Sn4PbS3Te2 (R3m)

Sn4PbS3Te2 was modelled from Sn4GeS3Te2 (R3m; itself made from Sn4GeSeTe4 by substitution) by replacing Ge by Pb.

Structure relaxed by PBE in a DFT program. Relaxed separately: the machine-learned potential PET-OMat-S.

Computing times, on virtual CPUs of a shared Intel Xeon (Granite Rapids) server
Method | k-points | One run
PBE | 6×6×6 | 2.4 min on 1 CPU
r2SCAN | 6×6×6 | 94 s on 1 CPU
HSE03 | 4×4×4 | 3.5 min on 4 CPUs
PET-OMat-S | n/a | under 1 s on 1 CPU
One run is the wall time to compute the 10-atom cell from scratch, at fixed geometry with those k-points, plus any analysis of its bands, orbitals and charges, which differs between methods.

Spin-orbit coupling is left out of the properties listed below, though the crystal holds Pb and Te. The formation energy's elemental references include the S8 molecule.

Method | Band gap (eV) | Formation energy (eV/atom) | Volume per atom (Å³)
PBE | 0.10 | −0.376 | 28.54
PET-OMat-S | n/a | −0.381 | 28.35

At 0 K, PET-OMat-S finds it unstable, with imaginary vibration at the zone centre (down to 45i cm⁻¹).

The crystal is trigonal, R3m (No. 160, hexagonal axes), with a = 4.315 Å, c = 53.092 Å. Its sites are S 3a (0, 0, 0.3016), 3a (0, 0, 0.0941), 3a (0, 0, 0.6999); Pb 3a (0, 0, 0.0040); Sn 3a (0, 0, 0.6082), 3a (0, 0, 0.2011), 3a (0, 0, 0.7937), 3a (0, 0, 0.3999); Te 3a (0, 0, 0.9023), 3a (0, 0, 0.4951). Pb has 6 S at 2.94 to 3.13 Å.